PbWO5 (Amm2)

This crystal was modelled from GeWO5 (Pm; itself made from Ta2O5 by substitution) by replacing Ge by Pb.

The geometry is from PBEsol (our DFT code, 420 eV cutoff) under symmetry constraints. Single-point runs followed with the hybrid HSE06 (our DFT code) and LAK (VASP). Values from the machine-learned potential MACE-MPA-0 follow a separate relaxation.

Computing times, on virtual CPUs of a shared Intel Xeon (Granite Rapids) server
Method | k-points | One run
PBEsol (our DFT code) | 11×11×11 | 3.7 min on 2 CPUs
LAK (VASP) | 11×11×11 | not given
HSE06 (our DFT code) | 6×6×6 | 5.7 min on 2 CPUs
MACE-MPA-0 | n/a | under 1 s on 1 CPU
One run is the wall time to compute the 7-atom cell from scratch, at fixed geometry with those k-points, plus any analysis of its bands, orbitals and charges, which differs between methods.

A machine-learned potential finds that this structure, once disturbed, distorts and gains at least 31 meV per atom. Spin-orbit coupling is left out of the properties listed below, though the crystal holds Pb and W.

data_PbWO5
_symmetry_space_group_name_H-M 'Amm2'
_symmetry_Int_Tables_number 38
_cell_length_a 3.815
_cell_length_b 3.787
_cell_length_c 14.575
_cell_angle_alpha 90
_cell_angle_beta 90
_cell_angle_gamma 90
loop_
_atom_site_label
_atom_site_fract_x
_atom_site_fract_y
_atom_site_fract_z
O1 0.5 0 0.0981
O2 0.5 0 0.8525
O3 0 0 0.7159
O4 0 0 0.3405
O5 0 0 0.9826
Pb1 0 0 0.1474
W1 0 0 0.8629

Pb has 5 O at 2.04 to 2.40 Å; W has 6 O at 1.74 to 2.14 Å.

Property | Method and value
Band gap (eV) | PBEsol gives 0.62, HSE06 gives 1.82, LAK gives 0.91
Formation energy (eV/atom) | PBEsol gives −1.499
Volume per atom (Å³) | PBEsol gives 15.04, MACE-MPA-0 gives 15.74

In PBEsol the gap is indirect; the valence edge is mainly O p; the conduction edge is mainly W d.

At 0 K, MACE-MPA-0 finds it unstable, with imaginary vibration at the zone centre (down to 97i cm⁻¹).